Computed properties of Nb2WVC4 (Cm)

This crystal was derived from Nb2WMoC4 (Cm; itself made from WC by substitution) by replacing Mo by V.

Structure relaxed by r2SCAN in our DFT code. Relaxed separately: the hybrid HSE06 (our DFT code).

Computing times, on virtual CPUs of a shared AMD EPYC server
Method | k-points | One run
r2SCAN (our DFT code) | 13×13×5 | 3.2 min on 1 CPU
r2SCAN+SOC (our DFT code) | 13×13×5 | 2.6 min on 2 CPUs
HSE06 (our DFT code) | 11×11×4 | 83 s on 4 CPUs
HISS+SOC (our DFT code) | 11×11×4 | 3.6 min on 16 CPUs
One run is the wall time to compute the 8-atom cell from scratch, at fixed geometry with those k-points, plus any analysis of its bands, orbitals and charges, which differs between methods.

The formation energy's elemental references include diamond-cubic C. The resistivity is only the part that phonons cause in a perfect, ordered crystal, by the Boltzmann equation with harmonic phonons and no thermal expansion. In tests, half of 74 compounds measured 1.1 to 2 times r2SCAN's value, or 1.2 to 2.1 times PBEsol's, in part from their defects. A quarter measured more, carbides often several times as much, and a few about a third less than was computed. Spin-orbit coupling is left out, and can matter with W: in tests with Ta, W, Re, Ir and Pt, leaving it out put the resistivity 4 to 36% low. With a mean free path under about 3 nm a real metal's resistivity begins to saturate. That is left out, and may be why PBEsol puts titanium's and vanadium's about 25% high. Vanadium's is 60% high in r2SCAN, which makes its coupling too strong. The mean over directions is the inverse of the mean conductivity, and is near a polycrystal's value. HSE06 tends to make a metal's bands too wide and its moments too large, so a GGA is often nearer to measurement.

The crystal is monoclinic (Cm). Its primitive cell in extended XYZ format, in Å:
8
Lattice="3.7841 -1.4835 0.0472 3.7841 1.4835 0.0472 -0.7877 0 7.6391" pbc="T T T"
C 3.462 0 6.029
C 5.598 0 4.161
C 0.1 0 2.308
C 2.157 0 0.435
Nb 0.022 0 0.029
Nb 1.303 0 5.67
V 3.335 0 3.804
W 5.495 0 2.055

Property | r2SCAN | HSE06
Formation energy (eV/atom) | −0.207 | −0.173
Volume per atom (Å³) | 10.73 | 10.55
Resistivity from phonons at 300 K (mean over directions), in μΩ cm | 97.3 | n/a

It has no band gap in r2SCAN, and the states at the Fermi level are mainly Nb d and V d. It has none in HSE06 or HISS+SOC either. SOGGA11 in the program VASP disagrees on the formation energy, giving −0.365 eV/atom. PBEsol in our DFT code disagrees on the resistivity from phonons at 300 K (mean over directions), giving 68.2 μΩ cm.

At 0 K, r2SCAN finds no imaginary vibration in a supercell of 400 atoms.